Relaxed structures: Ta

Hydrostatic pressure was applied to Ta. The atoms and the lattice relaxed at each pressure.

Ta (Im-3m), at 4 GPa, relaxed in PBEsol (VASP):
{"group": "Im-3m", "cell": {"a": 3.262}, "sites": [["Ta", "2a", 0, 0, 0]]}

Ta (Im-3m), at 4 GPa, relaxed in PBE (GPAW):
{"group": "Im-3m", "cell": {"a": 3.3}, "sites": [["Ta", "2a", 0, 0, 0]]}

Ta (Im-3m), at 4 GPa, relaxed in r2SCAN (GPAW):
{"group": "Im-3m", "cell": {"a": 3.291}, "sites": [["Ta", "2a", 0, 0, 0]]}

Ta (Im-3m), at 8 GPa, relaxed in PBEsol (VASP):
{"group": "Im-3m", "cell": {"a": 3.243}, "sites": [["Ta", "2a", 0, 0, 0]]}

Ta (Im-3m), at 8 GPa, relaxed in PBE (GPAW):
{"group": "Im-3m", "cell": {"a": 3.279}, "sites": [["Ta", "2a", 0, 0, 0]]}

Ta (Im-3m), at 8 GPa, relaxed in r2SCAN (GPAW):
{"group": "Im-3m", "cell": {"a": 3.271}, "sites": [["Ta", "2a", 0, 0, 0]]}

Ta (Im-3m), at 12 GPa, relaxed in PBEsol (VASP):
{"group": "Im-3m", "cell": {"a": 3.225}, "sites": [["Ta", "2a", 0, 0, 0]]}

Ta (Im-3m), at 12 GPa, relaxed in PBE (GPAW):
{"group": "Im-3m", "cell": {"a": 3.26}, "sites": [["Ta", "2a", 0, 0, 0]]}

Ta (Im-3m), at 12 GPa, relaxed in r2SCAN (GPAW):
{"group": "Im-3m", "cell": {"a": 3.252}, "sites": [["Ta", "2a", 0, 0, 0]]}

Ta (Im-3m), at 16 GPa, relaxed in PBEsol (VASP):
{"group": "Im-3m", "cell": {"a": 3.208}, "sites": [["Ta", "2a", 0, 0, 0]]}

Ta (Im-3m), at 16 GPa, relaxed in PBE (GPAW):
{"group": "Im-3m", "cell": {"a": 3.242}, "sites": [["Ta", "2a", 0, 0, 0]]}

Ta (Im-3m), at 16 GPa, relaxed in r2SCAN (GPAW):
{"group": "Im-3m", "cell": {"a": 3.235}, "sites": [["Ta", "2a", 0, 0, 0]]}
